Relaxed structures: CaCu2Zn2

Films of CaCu2Zn2 with (100) faces were cut to different thicknesses. Each has the bulk's composition, and bare surfaces. Indices refer to the conventional cell of the ordered crystal (I4/mmm). The in-plane lattice was held at the bulk's, and all atoms relaxed.

CaCu2Zn2 (I4/mmm), relaxed in r2SCAN:
{"group": "I4/mmm", "cell": {"a": 4.149, "c": 20.145}, "sites": [["Ca", "4e", 0, 0, 0.1285], ["Cu", "4d", 0, 0.5, 0.25], ["Cu", "4e", 0, 0, 0.434], ["Zn", "4c", 0, 0.5, 0], ["Zn", "4e", 0, 0, 0.3138]]}

CaCu2Zn2 (I4/mmm), relaxed in PBEsol:
{"group": "I4/mmm", "cell": {"a": 4.102, "c": 20.204}, "sites": [["Ca", "4e", 0, 0, 0.1282], ["Cu", "4d", 0, 0.5, 0.25], ["Cu", "4e", 0, 0, 0.4337], ["Zn", "4c", 0, 0.5, 0], ["Zn", "4e", 0, 0, 0.3146]]}

The (100) surface of CaCu2Zn2 (I4/mmm), 4.1 Å film, relaxed in r2SCAN:
20
Lattice="20.1627 0 0 0 4.1468 0 0 0 15.0512" pbc="T T F"
Zn 3.705 2.073 6.273
Zn 16.458 2.073 6.273
Zn 10.081 0 6.399
Cu 1.317 2.073 6.645
Ca 7.397 2.073 6.582
Ca 12.766 2.073 6.582
Cu 18.846 2.073 6.645
Zn 0 0 6.79
Cu 4.986 0 6.803
Cu 15.177 0 6.803
Cu 5.095 2.073 8.248
Cu 15.067 2.073 8.248
Zn 10.081 2.073 8.261
Cu 8.765 0 8.406
Cu 11.398 0 8.406
Ca 2.685 0 8.469
Ca 17.478 0 8.469
Zn 0 2.073 8.653
Zn 6.376 0 8.778
Zn 13.786 0 8.778

The (100) surface of CaCu2Zn2 (I4/mmm), 4.1 Å film, relaxed in PBEsol:
20
Lattice="20.2037 0 0 0 4.1019 0 0 0 15.0512" pbc="T T F"
Zn 3.708 2.051 6.261
Zn 16.496 2.051 6.261
Zn 10.102 0 6.385
Cu 1.324 2.051 6.647
Ca 7.403 2.051 6.619
Ca 12.801 2.051 6.619
Cu 18.88 2.051 6.647
Zn 0 0 6.794
Cu 5.01 0 6.801
Cu 15.194 0 6.801
Cu 5.092 2.051 8.25
Zn 10.102 2.051 8.257
Cu 15.112 2.051 8.25
Ca 2.699 0 8.432
Cu 8.778 0 8.405
Cu 11.425 0 8.405
Ca 17.505 0 8.432
Zn 0 2.051 8.666
Zn 6.394 0 8.79
Zn 13.81 0 8.79

The (100) surface of CaCu2Zn2 (I4/mmm), 6.2 Å film, relaxed in r2SCAN:
30
Lattice="20.1627 0 0 0 4.1468 0 0 0 17.1024" pbc="T T F"
Zn 3.705 2.073 6.426
Zn 16.457 2.073 6.426
Zn 10.081 0 6.504
Cu 1.279 2.073 6.495
Ca 7.486 2.073 6.55
Ca 12.677 2.073 6.55
Cu 18.883 2.073 6.495
Zn 0 0 6.566
Cu 4.863 0 6.87
Cu 15.3 0 6.87
Ca 2.46 0 8.551
Zn 6.482 0 8.551
Cu 8.775 0 8.551
Cu 11.387 0 8.551
Zn 13.681 0 8.551
Ca 17.703 0 8.551
Zn 0 2.073 8.551
Cu 5.074 2.073 8.551
Zn 10.081 2.073 8.551
Cu 15.089 2.073 8.551
Cu 4.863 0 10.232
Cu 15.3 0 10.232
Zn 0 0 10.537
Zn 10.081 0 10.598
Cu 1.279 2.073 10.607
Ca 7.486 2.073 10.553
Ca 12.677 2.073 10.553
Cu 18.883 2.073 10.607
Zn 3.705 2.073 10.676
Zn 16.457 2.073 10.676

The (100) surface of CaCu2Zn2 (I4/mmm), 6.2 Å film, relaxed in PBEsol:
30
Lattice="20.2037 0 0 0 4.1019 0 0 0 17.1024" pbc="T T F"
Zn 3.699 2.051 6.438
Zn 16.505 2.051 6.438
Zn 10.102 0 6.491
Cu 1.288 2.051 6.508
Cu 18.915 2.051 6.508
Zn 0 0 6.606
Ca 7.501 2.051 6.58
Ca 12.703 2.051 6.58
Cu 4.885 0 6.886
Cu 15.319 0 6.886
Ca 2.476 0 8.551
Zn 6.517 0 8.551
Cu 8.805 0 8.551
Cu 11.399 0 8.551
Zn 13.687 0 8.551
Ca 17.728 0 8.551
Zn 0 2.051 8.551
Cu 5.088 2.051 8.551
Zn 10.102 2.051 8.551
Cu 15.116 2.051 8.551
Cu 4.885 0 10.216
Cu 15.319 0 10.216
Zn 0 0 10.496
Ca 7.501 2.051 10.523
Ca 12.703 2.051 10.523
Zn 10.102 0 10.612
Cu 1.288 2.051 10.595
Cu 18.915 2.051 10.595
Zn 3.699 2.051 10.665
Zn 16.505 2.051 10.665

The (100) surface of CaCu2Zn2 (I4/mmm), 8.2 Å film, relaxed in r2SCAN:
40
Lattice="20.1627 0 0 0 4.1468 0 0 0 19.1536" pbc="T T F"
Zn 3.67 2.073 6.043
Zn 16.492 2.073 6.043
Cu 1.27 2.073 6.353
Cu 18.893 2.073 6.353
Zn 0 0 6.544
Cu 5.016 0 6.644
Cu 15.147 0 6.644
Ca 7.581 2.073 6.752
Ca 12.582 2.073 6.752
Zn 10.081 0 6.917
Cu 5.001 2.073 8.016
Cu 15.162 2.073 8.016
Ca 2.621 0 8.35
Ca 17.541 0 8.35
Zn 0 2.073 8.468
Cu 8.527 0 8.783
Cu 11.636 0 8.783
Zn 6.052 0 8.864
Zn 14.111 0 8.864
Zn 10.081 2.073 8.868
Zn 0 0 10.285
Zn 4.03 2.073 10.29
Zn 16.133 2.073 10.29
Cu 1.554 2.073 10.37
Cu 18.609 2.073 10.37
Zn 10.081 0 10.685
Ca 7.46 2.073 10.803
Ca 12.703 2.073 10.803
Cu 5.08 0 11.138
Cu 15.082 0 11.138
Zn 0 2.073 12.237
Ca 2.501 0 12.402
Ca 17.662 0 12.402
Cu 5.066 2.073 12.51
Cu 15.097 2.073 12.51
Zn 10.081 2.073 12.61
Cu 8.812 0 12.801
Cu 11.351 0 12.801
Zn 6.411 0 13.111
Zn 13.752 0 13.111

The (100) surface of CaCu2Zn2 (I4/mmm), 8.2 Å film, relaxed in PBEsol:
40
Lattice="20.2037 0 0 0 4.1019 0 0 0 19.1536" pbc="T T F"
Zn 3.658 2.051 6.047
Zn 16.546 2.051 6.047
Cu 1.274 2.051 6.379
Cu 18.93 2.051 6.379
Zn 0 0 6.606
Cu 5.027 0 6.643
Cu 15.176 0 6.643
Ca 7.585 2.051 6.802
Ca 12.619 2.051 6.802
Zn 10.102 0 6.953
Cu 5.001 2.051 8.013
Cu 15.203 2.051 8.013
Ca 2.636 0 8.352
Ca 17.568 0 8.352
Zn 0 2.051 8.482
Cu 8.52 0 8.799
Cu 11.683 0 8.799
Zn 6.056 0 8.874
Zn 14.147 0 8.874
Zn 10.102 2.051 8.877
Zn 0 0 10.277
Zn 4.046 2.051 10.28
Zn 16.158 2.051 10.28
Cu 1.582 2.051 10.354
Cu 18.622 2.051 10.354
Zn 10.102 0 10.671
Ca 7.466 2.051 10.802
Ca 12.737 2.051 10.802
Cu 5.101 0 11.141
Cu 15.103 0 11.141
Zn 0 2.051 12.201
Ca 2.517 0 12.351
Ca 17.687 0 12.351
Cu 5.074 2.051 12.511
Zn 10.102 2.051 12.548
Cu 15.129 2.051 12.511
Cu 8.828 0 12.774
Cu 11.375 0 12.774
Zn 6.444 0 13.107
Zn 13.76 0 13.107
